Relaxed structures: SrTiO3

One point defect at a time was put into SrTiO3: Ti vacancy; Ti-on-Sr antisite. The perfect cell has 40 atoms. Its lattice was held, and the atoms relaxed.

A neutral Ti-on-Sr antisite in SrTiO3 (I4/mcm), 40-atom cell, spin-polarized, relaxed in PBEsol:
{"group": "I-4m2", "cell": {"a": 7.76, "c": 15.617}, "sites": [["O", "8g", 0.2384, 0.2384, 0], ["O", "8h", 0.2302, 0.2698, 0.75], ["O", "8i", 0, 0.2037, 0.8755], ["O", "8i", 0, 0.2131, 0.3763], ["O", "8i", 0, 0.2859, 0.6194], ["O", "8i", 0, 0.3161, 0.1547], ["Sr", "2a", 0, 0, 0], ["Sr", "2b", 0, 0, 0.5], ["Sr", "2d", 0, 0.5, 0.75], ["Sr", "4e", 0, 0, 0.2499], ["Sr", "4f", 0, 0.5, 0.0068], ["Ti", "2c", 0, 0.5, 0.25], ["Ti", "16j", 0.2462, 0.2517, 0.6274]]}
